Relaxed structures: C14H16Cl2N2O6

Hydrostatic pressure was applied to C14H16Cl2N2O6. The atoms and the lattice relaxed at each pressure.

C14H16Cl2N2O6 (P-1), relaxed in r2SCAN+D3(BJ)-ATM:
{"group": "P-1", "cell": {"a": 4.958, "b": 7.234, "c": 11.78, "alpha": 72.37, "beta": 79.93, "gamma": 71.77}, "sites": [["C", "2i", 0.2335, 0.6501, 0.9691], ["C", "2i", 0.2882, 0.9452, 0.3509], ["C", "2i", 0.2954, 0.566, 0.0925], ["C", "2i", 0.3022, 0.8325, 0.4838], ["C", "2i", 0.3996, 0.3052, 0.5076], ["C", "2i", 0.4223, 0.5908, 0.8795], ["C", "2i", 0.4408, 0.1677, 0.7132], ["Cl", "2i", 0.0899, 0.174, 0.0604], ["H", "2i", 0.0663, 0.3877, 0.6285], ["H", "2i", 0.0981, 0.9477, 0.3159], ["H", "2i", 0.1541, 0.7394, 0.5171], ["H", "2i", 0.262, 0.93, 0.5431], ["H", "2i", 0.2861, 0.1015, 0.3363], ["H", "2i", 0.3269, 0.0671, 0.7768], ["H", "2i", 0.4706, 0.3886, 0.2926], ["H", "2i", 0.4866, 0.2607, 0.7609], ["N", "2i", 0.2661, 0.2962, 0.6161], ["O", "2i", 0.1341, 0.6141, 0.1763], ["O", "2i", 0.2928, 0.4136, 0.4125], ["O", "2i", 0.3699, 0.6642, 0.7675]]}

C14H16Cl2N2O6 (P-1), at 2 GPa, relaxed in r2SCAN+D3(BJ):
{"group": "P-1", "cell": {"a": 4.823, "b": 6.725, "c": 11.451, "alpha": 73.28, "beta": 81.02, "gamma": 72.24}, "sites": [["C", "2i", 0.224, 0.6568, 0.9688], ["C", "2i", 0.2661, 0.955, 0.344], ["C", "2i", 0.2912, 0.5672, 0.0944], ["C", "2i", 0.2919, 0.8434, 0.4802], ["C", "2i", 0.4044, 0.302, 0.5119], ["C", "2i", 0.4149, 0.5937, 0.8769], ["C", "2i", 0.4485, 0.1537, 0.7215], ["Cl", "2i", 0.1129, 0.1627, 0.0597], ["H", "2i", 0.0647, 0.3888, 0.6346], ["H", "2i", 0.0797, 0.937, 0.3103], ["H", "2i", 0.1408, 0.7451, 0.519], ["H", "2i", 0.2379, 0.1274, 0.3262], ["H", "2i", 0.2598, 0.9526, 0.5383], ["H", "2i", 0.3352, 0.0394, 0.7801], ["H", "2i", 0.4776, 0.3873, 0.2995], ["H", "2i", 0.4835, 0.2491, 0.7771], ["N", "2i", 0.271, 0.2942, 0.6222], ["O", "2i", 0.1233, 0.6137, 0.1801], ["O", "2i", 0.2922, 0.4157, 0.4143], ["O", "2i", 0.356, 0.6662, 0.7628]]}

C14H16Cl2N2O6 (P-1), at 2 GPa, relaxed in rVV10:
{"group": "P-1", "cell": {"a": 4.812, "b": 6.786, "c": 11.458, "alpha": 105.1, "beta": 90.43, "gamma": 107.49}, "sites": [["C", "2i", 0.2237, 0.3727, 0.0303], ["C", "2i", 0.2704, 0.6966, 0.6574], ["C", "2i", 0.2903, 0.6767, 0.5208], ["C", "2i", 0.2965, 0.3343, 0.9059], ["C", "2i", 0.404, 0.188, 0.4878], ["C", "2i", 0.41, 0.5307, 0.1217], ["C", "2i", 0.4443, 0.1273, 0.2778], ["Cl", "2i", 0.1151, 0.7828, 0.9424], ["H", "2i", 0.0583, 0.9796, 0.3656], ["H", "2i", 0.079, 0.7408, 0.6898], ["H", "2i", 0.1362, 0.7381, 0.4813], ["H", "2i", 0.252, 0.5437, 0.6765], ["H", "2i", 0.2547, 0.5124, 0.4641], ["H", "2i", 0.3263, 0.1777, 0.2148], ["H", "2i", 0.4842, 0.9791, 0.2272], ["H", "2i", 0.4878, 0.3123, 0.7023], ["N", "2i", 0.2662, 0.0868, 0.3775], ["O", "2i", 0.1325, 0.1964, 0.8204], ["O", "2i", 0.2941, 0.1723, 0.5865], ["O", "2i", 0.3444, 0.573, 0.235]]}

C14H16Cl2N2O6 (P-1), at 2 GPa, relaxed in r2SCAN+D3(BJ)-ATM:
{"group": "P-1", "cell": {"a": 4.834, "b": 6.749, "c": 11.469, "alpha": 73.29, "beta": 81.0, "gamma": 72.19}, "sites": [["C", "2i", 0.2246, 0.6565, 0.9688], ["C", "2i", 0.267, 0.954, 0.3443], ["C", "2i", 0.2914, 0.5669, 0.0943], ["C", "2i", 0.2925, 0.8429, 0.4803], ["C", "2i", 0.4042, 0.3021, 0.5117], ["C", "2i", 0.4155, 0.5938, 0.877], ["C", "2i", 0.4479, 0.1547, 0.721], ["Cl", "2i", 0.1115, 0.1634, 0.0597], ["H", "2i", 0.0649, 0.389, 0.6341], ["H", "2i", 0.081, 0.9361, 0.3106], ["H", "2i", 0.1417, 0.745, 0.5189], ["H", "2i", 0.239, 0.1259, 0.3264], ["H", "2i", 0.26, 0.9519, 0.5383], ["H", "2i", 0.3349, 0.0408, 0.7797], ["H", "2i", 0.477, 0.387, 0.2991], ["H", "2i", 0.4827, 0.2499, 0.7765], ["N", "2i", 0.2708, 0.2945, 0.6218], ["O", "2i", 0.1237, 0.6132, 0.1799], ["O", "2i", 0.2924, 0.4155, 0.4142], ["O", "2i", 0.3571, 0.6667, 0.7631]]}

C14H16Cl2N2O6 (P-1), at 4 GPa, relaxed in r2SCAN+D3(BJ):
{"group": "P-1", "cell": {"a": 4.706, "b": 6.559, "c": 11.223, "alpha": 105.19, "beta": 90.39, "gamma": 106.99}, "sites": [["C", "2i", 0.2193, 0.3706, 0.0308], ["C", "2i", 0.2657, 0.69, 0.6586], ["C", "2i", 0.2868, 0.6733, 0.5207], ["C", "2i", 0.2957, 0.3315, 0.9051], ["C", "2i", 0.4058, 0.5337, 0.1232], ["C", "2i", 0.406, 0.1866, 0.4868], ["C", "2i", 0.4458, 0.1327, 0.275], ["Cl", "2i", 0.1243, 0.7858, 0.943], ["H", "2i", 0.0574, 0.9792, 0.3627], ["H", "2i", 0.0727, 0.7371, 0.6921], ["H", "2i", 0.1299, 0.7372, 0.4814], ["H", "2i", 0.2451, 0.5318, 0.6765], ["H", "2i", 0.2547, 0.5067, 0.4614], ["H", "2i", 0.3255, 0.1876, 0.2129], ["H", "2i", 0.4864, 0.9818, 0.2215], ["H", "2i", 0.4902, 0.3027, 0.699], ["N", "2i", 0.2671, 0.0876, 0.3753], ["O", "2i", 0.1302, 0.193, 0.8184], ["O", "2i", 0.296, 0.1657, 0.586], ["O", "2i", 0.3386, 0.5814, 0.2372]]}

C14H16Cl2N2O6 (P-1), at 4 GPa, relaxed in r2SCAN+D3(BJ)-ATM:
{"group": "P-1", "cell": {"a": 4.739, "b": 6.532, "c": 11.322, "alpha": 73.38, "beta": 81.34, "gamma": 72.77}, "sites": [["C", "2i", 0.2201, 0.6597, 0.9685], ["C", "2i", 0.2595, 0.9603, 0.3417], ["C", "2i", 0.2879, 0.8467, 0.4792], ["C", "2i", 0.2897, 0.5679, 0.095], ["C", "2i", 0.4055, 0.3011, 0.5134], ["C", "2i", 0.4116, 0.5942, 0.8757], ["C", "2i", 0.4517, 0.1489, 0.7246], ["Cl", "2i", 0.1222, 0.1578, 0.0594], ["H", "2i", 0.0631, 0.3897, 0.6373], ["H", "2i", 0.0708, 0.9388, 0.3083], ["H", "2i", 0.1344, 0.7454, 0.5192], ["H", "2i", 0.2282, 0.1377, 0.3232], ["H", "2i", 0.2582, 0.9586, 0.5377], ["H", "2i", 0.3362, 0.0308, 0.7831], ["H", "2i", 0.4798, 0.3883, 0.3024], ["H", "2i", 0.4878, 0.2455, 0.7817], ["N", "2i", 0.2719, 0.2937, 0.6246], ["O", "2i", 0.1184, 0.6134, 0.1815], ["O", "2i", 0.2909, 0.417, 0.4147], ["O", "2i", 0.3499, 0.6654, 0.7608]]}

C14H16Cl2N2O6 (P-1), at 8 GPa, relaxed in r2SCAN+D3(BJ):
{"group": "P-1", "cell": {"a": 4.616, "b": 6.243, "c": 11.067, "alpha": 74.29, "beta": 89.39, "gamma": 73.55}, "sites": [["C", "2i", 0.2145, 0.6332, 0.0319], ["C", "2i", 0.2504, 0.3053, 0.6623], ["C", "2i", 0.2817, 0.3284, 0.5226], ["C", "2i", 0.2873, 0.6632, 0.9038], ["C", "2i", 0.4066, 0.4707, 0.1261], ["C", "2i", 0.4068, 0.8147, 0.4843], ["C", "2i", 0.4571, 0.874, 0.2703], ["Cl", "2i", 0.1365, 0.2076, 0.9422], ["H", "2i", 0.0574, 0.2468, 0.6948], ["H", "2i", 0.0602, 0.0329, 0.3589], ["H", "2i", 0.1257, 0.2631, 0.4803], ["H", "2i", 0.2165, 0.4705, 0.6826], ["H", "2i", 0.2535, 0.5037, 0.4637], ["H", "2i", 0.3375, 0.8122, 0.2095], ["H", "2i", 0.4812, 0.6942, 0.6927], ["H", "2i", 0.4957, 0.0327, 0.2135], ["N", "2i", 0.273, 0.9216, 0.3716], ["O", "2i", 0.1095, 0.7924, 0.816], ["O", "2i", 0.2877, 0.8326, 0.585], ["O", "2i", 0.3417, 0.4248, 0.2425]]}

C14H16Cl2N2O6 (P-1), at 8 GPa, relaxed in rVV10:
{"group": "P-1", "cell": {"a": 4.606, "b": 6.332, "c": 11.059, "alpha": 103.83, "beta": 90.92, "gamma": 106.19}, "sites": [["C", "2i", 0.2142, 0.3665, 0.0308], ["C", "2i", 0.2566, 0.6871, 0.663], ["C", "2i", 0.2811, 0.6714, 0.5231], ["C", "2i", 0.2942, 0.3312, 0.9042], ["C", "2i", 0.4001, 0.533, 0.1244], ["C", "2i", 0.4065, 0.1866, 0.4842], ["C", "2i", 0.4509, 0.1325, 0.27], ["Cl", "2i", 0.139, 0.7955, 0.9447], ["H", "2i", 0.0526, 0.9728, 0.3593], ["H", "2i", 0.0582, 0.7367, 0.6953], ["H", "2i", 0.1213, 0.739, 0.4812], ["H", "2i", 0.2342, 0.5231, 0.6829], ["H", "2i", 0.2505, 0.5004, 0.4644], ["H", "2i", 0.3266, 0.1896, 0.2057], ["H", "2i", 0.495, 0.9775, 0.2171], ["H", "2i", 0.4952, 0.3011, 0.6952], ["N", "2i", 0.2669, 0.0841, 0.3716], ["O", "2i", 0.1218, 0.1933, 0.8165], ["O", "2i", 0.2921, 0.1673, 0.586], ["O", "2i", 0.3268, 0.5818, 0.2395]]}

C14H16Cl2N2O6 (P-1), at 8 GPa, relaxed in r2SCAN+D3(BJ)-ATM:
{"group": "P-1", "cell": {"a": 4.624, "b": 6.257, "c": 11.081, "alpha": 74.24, "beta": 89.36, "gamma": 73.48}, "sites": [["C", "2i", 0.2147, 0.633, 0.0318], ["C", "2i", 0.2506, 0.3047, 0.6623], ["C", "2i", 0.2819, 0.3282, 0.5226], ["C", "2i", 0.2872, 0.663, 0.9039], ["C", "2i", 0.4069, 0.8148, 0.4844], ["C", "2i", 0.407, 0.4709, 0.126], ["C", "2i", 0.4568, 0.8745, 0.2705], ["Cl", "2i", 0.1359, 0.208, 0.9422], ["H", "2i", 0.058, 0.2462, 0.6947], ["H", "2i", 0.0605, 0.033, 0.3592], ["H", "2i", 0.1263, 0.263, 0.4803], ["H", "2i", 0.2167, 0.4695, 0.6827], ["H", "2i", 0.2536, 0.5034, 0.4639], ["H", "2i", 0.3375, 0.8129, 0.2098], ["H", "2i", 0.4811, 0.6936, 0.6929], ["H", "2i", 0.4952, 0.033, 0.2137], ["N", "2i", 0.2731, 0.9218, 0.3718], ["O", "2i", 0.1096, 0.7921, 0.816], ["O", "2i", 0.2881, 0.832, 0.585], ["O", "2i", 0.3422, 0.4253, 0.2423]]}
